Hexagonal ZrTaNb4N6 from first principles

The starting structure is that of NbN (P6_3/mmc), with 1/6 of the Nb replaced by Ta and 1/6 of the Nb replaced by Zr in one ordered arrangement.

Method
Our DFT code relaxed the cell in r2SCAN, with our DFT code's soft PAW datasets, plane waves to 500 eV, Gaussian smearing of 0.1 eV. A copy was also relaxed with the hybrid HSE06 (our DFT code).

Computing times, on virtual CPUs of a shared AMD EPYC server
Method | k-points | One run
r2SCAN (our DFT code) | 13×13×2 | 71 s on 1 CPU
r2SCAN+SOC (our DFT code) | 13×13×2 | 86 s on 2 CPUs
HSE06 (our DFT code) | 12×12×2 | 45 s on 6 CPUs
One run is the wall time to compute the 12-atom cell from scratch, at fixed geometry with those k-points, plus any analysis of its bands, orbitals and charges, which differs between methods.

The resistivity is only the part that phonons cause in a perfect, ordered crystal, by the Boltzmann equation with harmonic phonons and no thermal expansion. In tests, half of 74 compounds measured 1.1 to 2 times r2SCAN's value, or 1.2 to 2.1 times PBEsol's, in part from their defects. A quarter measured more, carbides often several times as much, and a few about a third less than was computed. Spin-orbit coupling is left out, and can matter with Ta: in tests with Ta, W, Re, Ir and Pt, leaving it out put the resistivity 4 to 36% low. The mean over directions is the inverse of the mean conductivity, and is near a polycrystal's value. HSE06 tends to make a metal's bands too wide and its moments too large, so a GGA is often nearer to measurement.

Structure
data_ZrTaNb4N6
_symmetry_space_group_name_H-M 'P-6m2'
_symmetry_Int_Tables_number 187
_cell_length_a 2.995
_cell_length_b 2.995
_cell_length_c 16.753
_cell_angle_alpha 90
_cell_angle_beta 90
_cell_angle_gamma 120
loop_
_atom_site_label
_atom_site_fract_x
_atom_site_fract_y
_atom_site_fract_z
N1 0 0 0.0824
N2 0 0 0.2489
N3 0 0 0.4122
Zr1 0.3333 0.6667 0.5
Nb1 0.3333 0.6667 0.1664
Nb2 0.6667 0.3333 0.3327
Ta1 0.6667 0.3333 0

Properties
Property | r2SCAN | HSE06
Formation energy (eV/atom) | −1.382 | −1.326
Volume per atom (Å³) | 10.84 | 10.65
Resistivity from phonons at 300 K (mean over directions), in μΩ cm | 32.3 | n/a

It has no band gap in r2SCAN, and the states at the Fermi level are mainly Nb d and Zr d. It has none in HSE06 either. GAM in the program VASP disagrees on the formation energy, giving −0.546 eV/atom.

Stability
At 0 K, r2SCAN finds no imaginary vibration in a supercell of 600 atoms.